Relaxed structures: Sn3Ge2

In Sn3Ge2, one Ge atom in 12 (next to 3 Ge and 1 Sn) was replaced by As, In or Sb. All runs used one cell of 30 atoms, in which the atoms and the lattice relaxed.

Sn3Ge2 (Cm), relaxed in r2SCAN:
{"group": "Cm", "cell": {"a": 14.579, "b": 4.392, "c": 10.751, "beta": 119.3}, "sites": [["Ge", "2a", 0.1079, 0.5, 0.9203], ["Ge", "2a", 0.1912, 0, 0.0514], ["Ge", "2a", 0.1966, 0, 0.2856], ["Ge", "2a", 0.3026, 0.5, 0.6923], ["Sn", "2a", 0.0031, 0, 0.2488], ["Sn", "2a", 0.0047, 0, 0.5112], ["Sn", "2a", 0.1153, 0.5, 0.6776], ["Sn", "2a", 0.2901, 0.5, 0.4369], ["Sn", "2a", 0.3863, 0, 0.0892], ["Sn", "2a", 0.402, 0, 0.8368]]}

Sn3Ge2 (Cm), relaxed in PBEsol:
{"group": "Cm", "cell": {"a": 14.527, "b": 4.383, "c": 10.705, "beta": 119.21}, "sites": [["Ge", "2a", 0.1084, 0.5, 0.9215], ["Ge", "2a", 0.1906, 0, 0.0502], ["Ge", "2a", 0.1969, 0, 0.2856], ["Ge", "2a", 0.3027, 0.5, 0.6925], ["Sn", "2a", 0.0032, 0, 0.2487], ["Sn", "2a", 0.0046, 0, 0.5115], ["Sn", "2a", 0.1154, 0.5, 0.6783], ["Sn", "2a", 0.2898, 0.5, 0.4364], ["Sn", "2a", 0.386, 0, 0.0888], ["Sn", "2a", 0.4023, 0, 0.8366]]}

Sn3Ge2 (Cm), relaxed in HSE06:
{"group": "Cm", "cell": {"a": 14.583, "b": 4.386, "c": 10.747, "beta": 119.34}, "sites": [["Ge", "2a", 0.1075, 0.5, 0.9194], ["Ge", "2a", 0.1917, 0, 0.0515], ["Ge", "2a", 0.1966, 0, 0.2861], ["Ge", "2a", 0.3025, 0.5, 0.6926], ["Sn", "2a", 0.0031, 0, 0.2488], ["Sn", "2a", 0.0045, 0, 0.5108], ["Sn", "2a", 0.1149, 0.5, 0.6767], ["Sn", "2a", 0.2905, 0.5, 0.4374], ["Sn", "2a", 0.3867, 0, 0.0895], ["Sn", "2a", 0.402, 0, 0.8372]]}

Sn3Ge2 (Cm), relaxed in HSEsol:
{"group": "Cm", "cell": {"a": 14.435, "b": 4.343, "c": 10.636, "beta": 119.35}, "sites": [["Ge", "2a", 0.1077, 0.5, 0.9199], ["Ge", "2a", 0.1916, 0, 0.0514], ["Ge", "2a", 0.1965, 0, 0.2859], ["Ge", "2a", 0.3026, 0.5, 0.6924], ["Sn", "2a", 0.003, 0, 0.2488], ["Sn", "2a", 0.0045, 0, 0.5111], ["Sn", "2a", 0.1152, 0.5, 0.6772], ["Sn", "2a", 0.2903, 0.5, 0.4371], ["Sn", "2a", 0.3865, 0, 0.0892], ["Sn", "2a", 0.4021, 0, 0.837]]}

As substituting for Ge (next to 3 Ge and 1 Sn) in Sn3Ge2 (Cm), 1 in 12, relaxed in r2SCAN:
30
Lattice="7.2792 -6.6697 0.0133 7.2792 6.6697 0.0133 -5.2769 0 9.3186" pbc="T T T"
Ge 5.287 -4.374 0.733
Ge 5.301 0 0.736
Ge 5.287 4.374 0.733
Sn 7.844 -4.447 1.544
Sn 7.844 4.447 1.544
Sn 7.849 0 1.567
Ge 8.524 -2.225 2.894
Ge 1.241 0 2.864
Ge 8.524 2.225 2.894
Sn 3.898 -4.452 3.01
Sn 3.903 0 3.004
Sn 3.898 4.452 3.01
Sn 4.628 -2.223 4.539
Sn 4.628 2.223 4.539
Sn 11.897 0 4.574
Sn 7.349 -2.246 5.287
Sn 0.079 0 5.259
Sn 7.349 2.246 5.287
Ge 0.655 -2.205 6.669
Ge 7.919 0 6.661
Ge 0.655 2.205 6.669
Sn 3.29 -2.242 7.01
Sn 3.29 2.242 7.01
Sn 10.546 0 7.051
Sn 4.134 -4.451 8.504
Sn 4.103 0 8.487
Sn 4.134 4.451 8.504
Ge -0.504 -2.185 8.856
As 6.778 0 8.896
Ge -0.504 2.185 8.856

As substituting for Ge (next to 3 Ge and 1 Sn) in Sn3Ge2 (Cm), 1 in 12, relaxed in PBEsol:
30
Lattice="7.2665 -6.631 0.0102 7.2665 6.631 0.0102 -5.2715 0 9.307" pbc="T T T"
Ge 5.279 -4.364 0.735
Ge 5.292 0 0.732
Ge 5.279 4.364 0.735
Sn 7.83 -4.425 1.538
Sn 7.83 4.425 1.538
Sn 7.832 0 1.558
Ge 8.501 -2.213 2.888
Ge 1.24 0 2.866
Ge 8.501 2.213 2.888
Sn 3.882 -4.432 2.999
Sn 3.895 0 2.991
Sn 3.882 4.432 2.999
Sn 4.623 -2.213 4.525
Sn 4.623 2.213 4.525
Sn 11.873 0 4.569
Sn 7.335 -2.235 5.277
Sn 0.074 0 5.25
Sn 7.335 2.235 5.277
Ge 7.904 0 6.649
Ge 0.653 -2.192 6.661
Ge 0.653 2.192 6.661
Sn 3.283 -2.231 6.99
Sn 10.526 0 7.041
Sn 3.283 2.231 6.99
Sn 4.127 -4.421 8.497
Sn 4.091 0 8.474
Sn 4.127 4.421 8.497
Ge -0.505 -2.181 8.843
Ge -0.505 2.181 8.843
As 6.758 0 8.875

As substituting for Ge (next to 3 Ge and 1 Sn) in Sn3Ge2 (Cm), 1 in 12, relaxed in HSE06:
30
Lattice="7.2734 -6.666 0.0153 7.2734 6.666 0.0153 -5.27 0 9.3113" pbc="T T T"
Ge 5.282 -4.376 0.735
Ge 5.297 0 0.74
Ge 5.282 4.376 0.735
Sn 7.84 -4.445 1.543
Sn 7.84 4.445 1.543
Sn 7.846 0 1.566
Ge 8.52 -2.224 2.892
Ge 1.244 0 2.86
Ge 8.52 2.224 2.892
Sn 3.899 -4.451 3.016
Sn 3.904 0 3.01
Sn 3.899 4.451 3.016
Sn 4.626 -2.223 4.539
Sn 4.626 2.223 4.539
Sn 11.889 0 4.578
Sn 7.343 -2.244 5.284
Sn 0.079 0 5.253
Sn 7.343 2.244 5.284
Ge 0.657 -2.204 6.661
Ge 7.913 0 6.657
Ge 0.657 2.204 6.661
Sn 3.291 -2.241 7.007
Sn 3.291 2.241 7.007
Sn 10.54 0 7.052
Sn 4.129 -4.448 8.498
Sn 4.101 0 8.48
Sn 4.129 4.448 8.498
Ge -0.506 -2.185 8.852
As 6.77 0 8.893
Ge -0.506 2.185 8.852

As substituting for Ge (next to 3 Ge and 1 Sn) in Sn3Ge2 (Cm), 1 in 12, relaxed in HSEsol:
30
Lattice="7.1947 -6.6073 0.0141 7.1947 6.6073 0.0141 -5.2144 0 9.2023" pbc="T T T"
Ge 5.224 -4.333 0.713
Ge 5.24 0 0.725
Ge 5.224 4.333 0.713
Sn 7.75 -4.404 1.528
Sn 7.758 0 1.55
Sn 7.75 4.404 1.528
Ge 1.226 0 2.826
Ge 8.424 -2.204 2.86
Ge 8.424 2.204 2.86
Sn 3.856 -4.412 2.97
Sn 3.86 0 2.97
Sn 3.856 4.412 2.97
Sn 4.576 -2.205 4.479
Sn 11.758 0 4.516
Sn 4.576 2.205 4.479
Sn 7.264 -2.223 5.229
Sn 0.076 0 5.194
Sn 7.264 2.223 5.229
Ge 0.649 -2.184 6.583
Ge 7.825 0 6.582
Ge 0.649 2.184 6.583
Sn 3.257 -2.221 6.925
Sn 3.257 2.221 6.925
Sn 10.426 0 6.967
Sn 4.085 -4.409 8.4
Sn 4.06 0 8.383
Sn 4.085 4.409 8.4
Ge -0.499 -2.161 8.751
As 6.7 0 8.797
Ge -0.499 2.161 8.751

In substituting for Ge (next to 3 Ge and 1 Sn) in Sn3Ge2 (Cm), 1 in 12, relaxed in r2SCAN:
30
Lattice="7.3417 -6.5867 0.0219 7.3417 6.5867 0.0219 -5.3113 0 9.4088" pbc="T T T"
Ge 5.355 -4.275 0.804
Ge 5.309 0 0.786
Ge 5.355 4.275 0.804
Sn 7.913 -4.361 1.554
Sn 7.873 0 1.581
Sn 7.913 4.361 1.554
Ge 8.654 -2.196 2.91
Ge 1.241 0 2.879
Ge 8.654 2.196 2.91
Sn 3.893 0 3.05
Sn 3.967 -4.351 3.076
Sn 3.967 4.351 3.076
Sn 12.087 0 4.61
Sn 4.666 -2.16 4.678
Sn 4.666 2.16 4.678
Sn 7.44 -2.183 5.284
Sn 0.121 0 5.304
Sn 7.44 2.183 5.284
Ge 0.631 -2.218 6.727
Ge 8.074 0 6.655
Ge 0.631 2.218 6.727
Sn 10.68 0 7.04
Sn 3.248 -2.189 7.112
Sn 3.248 2.189 7.112
Sn 4.173 -4.402 8.588
Sn 4.084 0 8.626
Sn 4.173 4.402 8.588
Ge -0.513 -2.161 8.956
In 6.851 0 8.982
Ge -0.513 2.161 8.956

In substituting for Ge (next to 3 Ge and 1 Sn) in Sn3Ge2 (Cm), 1 in 12, relaxed in PBEsol:
30
Lattice="7.3175 -6.5632 0.0235 7.3175 6.5632 0.0235 -5.2917 0 9.3783" pbc="T T T"
Ge 5.336 -4.262 0.798
Ge 5.293 0 0.782
Ge 5.336 4.262 0.798
Sn 7.885 -4.345 1.55
Sn 7.844 0 1.582
Sn 7.885 4.345 1.55
Ge 8.629 -2.188 2.903
Ge 1.232 0 2.868
Ge 8.629 2.188 2.903
Sn 3.878 0 3.036
Sn 3.958 -4.333 3.066
Sn 3.958 4.333 3.066
Sn 12.058 0 4.592
Sn 4.651 -2.148 4.667
Sn 4.651 2.148 4.667
Sn 7.415 -2.174 5.267
Sn 0.129 0 5.291
Sn 7.415 2.174 5.267
Ge 8.044 0 6.641
Ge 0.627 -2.213 6.705
Ge 0.627 2.213 6.705
Sn 10.647 0 7.013
Sn 3.238 -2.182 7.094
Sn 3.238 2.182 7.094
Sn 4.162 -4.39 8.563
Sn 4.075 0 8.607
Sn 4.162 4.39 8.563
Ge -0.51 -2.152 8.929
Ge -0.51 2.152 8.929
In 6.83 0 8.96

In substituting for Ge (next to 3 Ge and 1 Sn) in Sn3Ge2 (Cm), 1 in 12, relaxed in HSE06:
30
Lattice="7.3351 -6.5835 0.0209 7.3351 6.5835 0.0209 -5.3078 0 9.3977" pbc="T T T"
Ge 5.35 -4.276 0.807
Ge 5.305 0 0.789
Ge 5.35 4.276 0.807
Sn 7.909 -4.358 1.549
Sn 7.909 4.358 1.549
Sn 7.869 0 1.573
Ge 8.648 -2.194 2.902
Ge 1.243 0 2.873
Ge 8.648 2.194 2.902
Sn 3.965 -4.35 3.079
Sn 3.892 0 3.053
Sn 3.965 4.35 3.079
Sn 12.075 0 4.606
Sn 4.662 -2.16 4.674
Sn 4.662 2.16 4.674
Sn 7.43 -2.181 5.272
Sn 0.119 0 5.294
Sn 7.43 2.181 5.272
Ge 8.066 0 6.643
Ge 0.63 -2.216 6.714
Ge 0.63 2.216 6.714
Sn 10.67 0 7.032
Sn 3.245 -2.189 7.102
Sn 3.245 2.189 7.102
Sn 4.165 -4.399 8.574
Sn 4.075 0 8.609
Sn 4.165 4.399 8.574
Ge -0.518 -2.16 8.946
Ge -0.518 2.16 8.946
In 6.837 0 8.969

In substituting for Ge (next to 3 Ge and 1 Sn) in Sn3Ge2 (Cm), 1 in 12, relaxed in HSEsol:
30
Lattice="7.2592 -6.5155 0.0201 7.2592 6.5155 0.0201 -5.2536 0 9.2989" pbc="T T T"
Ge 5.293 -4.231 0.794
Ge 5.251 0 0.777
Ge 5.293 4.231 0.794
Sn 7.824 -4.314 1.531
Sn 7.824 4.314 1.531
Sn 7.785 0 1.562
Ge 1.226 0 2.842
Ge 8.558 -2.173 2.873
Ge 8.558 2.173 2.873
Sn 3.924 -4.305 3.043
Sn 3.85 0 3.015
Sn 3.924 4.305 3.043
Sn 4.612 -2.136 4.623
Sn 11.954 0 4.553
Sn 4.612 2.136 4.623
Sn 7.351 -2.159 5.218
Sn 0.12 0 5.24
Sn 7.351 2.159 5.218
Ge 0.623 -2.194 6.644
Ge 7.981 0 6.574
Ge 0.623 2.194 6.644
Sn 3.213 -2.165 7.03
Sn 10.56 0 6.955
Sn 3.213 2.165 7.03
Sn 4.123 -4.355 8.484
Sn 4.039 0 8.526
Sn 4.123 4.355 8.484
Ge -0.513 -2.137 8.851
In 6.771 0 8.878
Ge -0.513 2.137 8.851

Sb substituting for Ge (next to 3 Ge and 1 Sn) in Sn3Ge2 (Cm), 1 in 12, relaxed in r2SCAN:
30
Lattice="7.3319 -6.6742 0.0043 7.3319 6.6742 0.0043 -5.3268 0 9.4004" pbc="T T T"
Ge 5.349 -4.277 0.817
Ge 5.318 0 0.754
Ge 5.349 4.277 0.817
Sn 7.926 -4.441 1.543
Sn 7.926 4.441 1.543
Sn 7.872 0 1.591
Ge 8.601 -2.231 2.897
Ge 1.244 0 2.886
Ge 8.601 2.231 2.897
Sn 3.907 0 3.023
Sn 3.927 -4.437 3.074
Sn 3.927 4.437 3.074
Sn 4.647 -2.201 4.598
Sn 12.024 0 4.585
Sn 4.647 2.201 4.598
Sn 7.395 -2.257 5.277
Sn 0.095 0 5.295
Sn 7.395 2.257 5.277
Ge 8.046 0 6.583
Ge 0.64 -2.22 6.716
Ge 0.64 2.22 6.716
Sn 3.275 -2.257 7.059
Sn 10.66 0 7.055
Sn 3.275 2.257 7.059
Sn 4.149 -4.457 8.561
Sn 3.983 0 8.552
Sn 4.149 4.457 8.561
Ge -0.529 -2.167 8.915
Ge -0.529 2.167 8.915
Sb 6.815 0 8.958

Sb substituting for Ge (next to 3 Ge and 1 Sn) in Sn3Ge2 (Cm), 1 in 12, relaxed in PBEsol:
30
Lattice="7.3096 -6.6463 0.0043 7.3096 6.6463 0.0043 -5.3105 0 9.3742" pbc="T T T"
Ge 5.304 0 0.75
Ge 5.333 -4.265 0.817
Ge 5.333 4.265 0.817
Sn 7.902 -4.426 1.539
Sn 7.902 4.426 1.539
Sn 7.845 0 1.59
Ge 8.57 -2.222 2.89
Ge 1.238 0 2.881
Ge 8.57 2.222 2.89
Sn 3.893 0 3.007
Sn 3.912 -4.422 3.062
Sn 3.912 4.422 3.062
Sn 4.634 -2.191 4.58
Sn 11.992 0 4.573
Sn 4.634 2.191 4.58
Sn 7.371 -2.249 5.264
Sn 0.097 0 5.285
Sn 7.371 2.249 5.264
Ge 8.021 0 6.563
Ge 0.64 -2.212 6.698
Ge 0.64 2.212 6.698
Sn 3.269 -2.249 7.036
Sn 10.629 0 7.036
Sn 3.269 2.249 7.036
Sn 4.139 -4.439 8.541
Sn 3.969 0 8.532
Sn 4.139 4.439 8.541
Ge -0.526 -2.16 8.891
Sb 6.792 0 8.932
Ge -0.526 2.16 8.891

Sb substituting for Ge (next to 3 Ge and 1 Sn) in Sn3Ge2 (Cm), 1 in 12, relaxed in HSE06:
30
Lattice="7.3286 -6.6675 0.0043 7.3286 6.6675 0.0043 -5.3243 0 9.3986" pbc="T T T"
Ge 5.345 -4.282 0.821
Ge 5.315 0 0.759
Ge 5.345 4.282 0.821
Sn 7.925 -4.439 1.539
Sn 7.925 4.439 1.539
Sn 7.872 0 1.585
Ge 8.598 -2.228 2.893
Ge 1.248 0 2.885
Ge 8.598 2.228 2.893
Sn 3.91 0 3.031
Sn 3.926 -4.435 3.079
Sn 3.926 4.435 3.079
Sn 4.646 -2.2 4.599
Sn 12.017 0 4.59
Sn 4.646 2.2 4.599
Sn 7.391 -2.255 5.273
Sn 0.092 0 5.29
Sn 7.391 2.255 5.273
Ge 8.041 0 6.582
Ge 0.642 -2.218 6.71
Ge 0.642 2.218 6.71
Sn 3.276 -2.254 7.056
Sn 10.655 0 7.057
Sn 3.276 2.254 7.056
Sn 3.983 0 8.547
Sn 4.143 -4.452 8.557
Sn 4.143 4.452 8.557
Ge -0.533 -2.169 8.913
Ge -0.533 2.169 8.913
Sb 6.807 0 8.954

Sb substituting for Ge (next to 3 Ge and 1 Sn) in Sn3Ge2 (Cm), 1 in 12, relaxed in HSEsol:
30
Lattice="7.2517 -6.6058 0.0026 7.2517 6.6058 0.0026 -5.2707 0 9.2933" pbc="T T T"
Ge 5.26 0 0.743
Ge 5.289 -4.237 0.802
Ge 5.289 4.237 0.802
Sn 7.838 -4.397 1.523
Sn 7.838 4.397 1.523
Sn 7.786 0 1.571
Ge 8.506 -2.207 2.861
Ge 1.23 0 2.852
Ge 8.506 2.207 2.861
Sn 3.885 -4.393 3.037
Sn 3.866 0 2.988
Sn 3.885 4.393 3.037
Sn 4.596 -2.179 4.543
Sn 11.892 0 4.529
Sn 4.596 2.179 4.543
Sn 7.311 -2.234 5.216
Sn 0.091 0 5.235
Sn 7.311 2.234 5.216
Ge 7.954 0 6.506
Ge 0.633 -2.197 6.635
Ge 0.633 2.197 6.635
Sn 3.241 -2.233 6.978
Sn 10.542 0 6.973
Sn 3.241 2.233 6.978
Sn 4.1 -4.412 8.463
Sn 3.942 0 8.455
Sn 4.1 4.412 8.463
Ge -0.527 -2.144 8.814
Ge -0.527 2.144 8.814
Sb 6.739 0 8.858
